Relaxed structures: Hf3TiSe8

Sheets with different numbers of layers were taken from layered Hf3TiSe8, stacked as in the bulk. Each sheet stands free in vacuum, and its atoms and in-plane lattice relaxed.

A sheet of Hf3TiSe8 (C2/m), 1 layer, relaxed in PBE+D3(BJ) (GPAW) (doubtful: the cell's symmetry or starting geometry may have kept it from a lower structure):
12
Lattice="7.3838 0 0 -3.6919 6.3945 0 0 0 16.2115" pbc="T T F"
Se 1.899 1.035 6.547
Se 5.484 1.035 6.547
Se 0 4.325 6.547
Se 3.692 4.263 6.502
Hf 0 0 8.106
Ti 3.692 0 8.106
Hf -1.846 3.197 8.106
Hf 1.846 3.197 8.106
Se 0 2.132 9.71
Se 3.692 2.07 9.665
Se -1.793 5.36 9.665
Se 1.793 5.36 9.665

A sheet of Hf3TiSe8 (C2/m), 2 layers, relaxed in PBE+D3(BJ) (GPAW) (doubtful: the cells may differ in a second way, such as a distortion that only some of them made, so their differences needn't come from the stated change):
24
Lattice="7.3587 0 0 -3.6793 6.3561 0 0 0 22.2242" pbc="T T F"
Se 1.884 1.027 6.503
Se 5.475 1.027 6.503
Se 3.679 4.194 6.463
Se 0 4.319 6.516
Hf 0 0.026 8.041
Hf 1.87 3.145 8.09
Hf 5.489 3.145 8.09
Ti 0 6.238 8.103
Se -1.779 5.33 9.64
Se 1.779 5.33 9.64
Se 0 2.08 9.683
Se 3.679 2.103 9.676
Se 0 4.276 12.541
Se 3.679 4.253 12.548
Se 1.779 1.027 12.584
Se 5.58 1.027 12.584
Ti 0 0.118 14.122
Hf 1.87 3.212 14.134
Hf 5.489 3.212 14.134
Hf 0 6.33 14.183
Se 0 2.038 15.708
Se -1.884 5.329 15.721
Se 1.884 5.329 15.721
Se 3.679 2.163 15.761
